Cubic Tm9Mn6CoIn14 from first principles

The starting structure is that of Zr9Co7In14 (Fm-3m), with Zr replaced by Tm, and the Co on one of its sites replaced by Mn.

Method
VASP relaxed the atoms and the lattice in PBE, with PBE PAW potentials (Mn_pv, Co, In_d, Tm_3), a 520 eV cutoff, Gaussian smearing of 0.1 eV and 3×3×3 k-points along the computed cell's own vectors. The spins are collinear and spin–orbit coupling is left out, so no moment has an orbital part. An atom's moment is the part within a sphere round it, so the atoms' moments needn't add up to the cell's. In a test, such moments on V to Ni lay typically 0.2 to 0.4 μB from measured ordered moments. In a test, a search of spin orders like the one below ended with antiparallel spins for three in four known antiferromagnets, and with parallel ones for seven in eight ferromagnets.

Computing times, on virtual CPUs of a shared Intel Xeon server
Method | k-points | Work | Runs | Total CPU time
PBE (VASP) | 3×3×3 | 1 cell of 30 atoms, relaxed | 4 | 7.2 h
A total includes any relaxation, mostly from another method's geometry, and further runs for band edges, spin states, other properties or references, whose cells and meshes can differ.

The 4f electrons of Tm are frozen in the core, as in Tm³⁺, so no computed moment includes theirs. By Hund's rules the free ion has 7 μB, from spin and orbit together, and a crystal's field can lower that. The PBE formation energy is against the pure elements, each relaxed by the same method, and has no fitted corrections. In a test on known compounds, such values lay typically 0.05 eV per atom from measured enthalpies, and over 0.18 in one case of ten. It doesn't show whether the crystal is stable against other compounds.

Structure
The crystal is cubic (Fm-3m). Its 30-atom cell in JSON:
{"lattice_angstrom": [[0.0, 7.0256, 7.0256], [7.0256, 0.0, 7.0256], [7.0256, 7.0256, 0.0]], "species": ["Mn", "Mn", "Mn", "Mn", "Mn", "Mn", "Co", "In", "In", "In", "In", "In", "In", "In", "In", "In", "In", "In", "In", "In", "In", "Tm", "Tm", "Tm", "Tm", "Tm", "Tm", "Tm", "Tm", "Tm"], "fractional": [[0.758, 0.758, 0.242], [0.242, 0.758, 0.242], [0.242, 0.758, 0.758], [0.242, 0.242, 0.758], [0.758, 0.242, 0.758], [0.758, 0.242, 0.242], [0.0, 0.0, 0.0], [0.5, 0.8465, 0.1535], [0.5, 0.8465, 0.5], [0.5, 0.1535, 0.5], [0.5, 0.5, 0.8465], [0.1535, 0.5, 0.5], [0.8465, 0.1535, 0.5], [0.1535, 0.8465, 0.5], [0.5, 0.1535, 0.8465], [0.1535, 0.5, 0.8465], [0.5, 0.5, 0.1535], [0.8465, 0.5, 0.5], [0.8465, 0.5, 0.1535], [0.25, 0.25, 0.25], [0.75, 0.75, 0.75], [0.1207, 0.6378, 0.1207], [0.3622, 0.8793, 0.8793], [0.8793, 0.8793, 0.8793], [0.6378, 0.1207, 0.1207], [0.5, 0.5, 0.5], [0.8793, 0.8793, 0.3622], [0.1207, 0.1207, 0.1207], [0.8793, 0.3622, 0.8793], [0.1207, 0.1207, 0.6378]]}

Spin moments in μB, without the 4f electrons of Tm, in the same order of atoms:
PBE: 3.02 3.02 3.02 3.02 3.02 3.02 1.11 −0.05 −0.05 −0.05 −0.05 −0.05 −0.05 −0.05 −0.05 −0.05 −0.05 −0.05 −0.05 0.02 0.02 −0.09 −0.09 −0.09 −0.09 −0.24 −0.09 −0.09 −0.09 −0.09

Results
Property | Method and value
Net spin moment of the 30-atom cell, without the 4f electrons of Tm | PBE gives 18.17 μB
Formation energy | PBE gives −0.143 eV/atom
Volume | PBE gives 23.12 Å³ per atom

In PBE the state given has parallel spins, and no gap or one of under 0.1 eV. Its spins started with sizes of 4 μB on Mn and 2.5 μB on Co. The crystal was first relaxed from a start with parallel spins, and two other patterns of signs were then tried at that geometry. The first state is the one given. The nearest other had antiparallel spins that don't cancel, with a net moment of 12.33 μB for this cell, and lay 21 meV per atom of Co or Mn above it. An order that wasn't tried may lie lower. The relaxation kept the symmetry of the atoms and their starting spins. Any distortions of under 0.02 Å were then averaged out.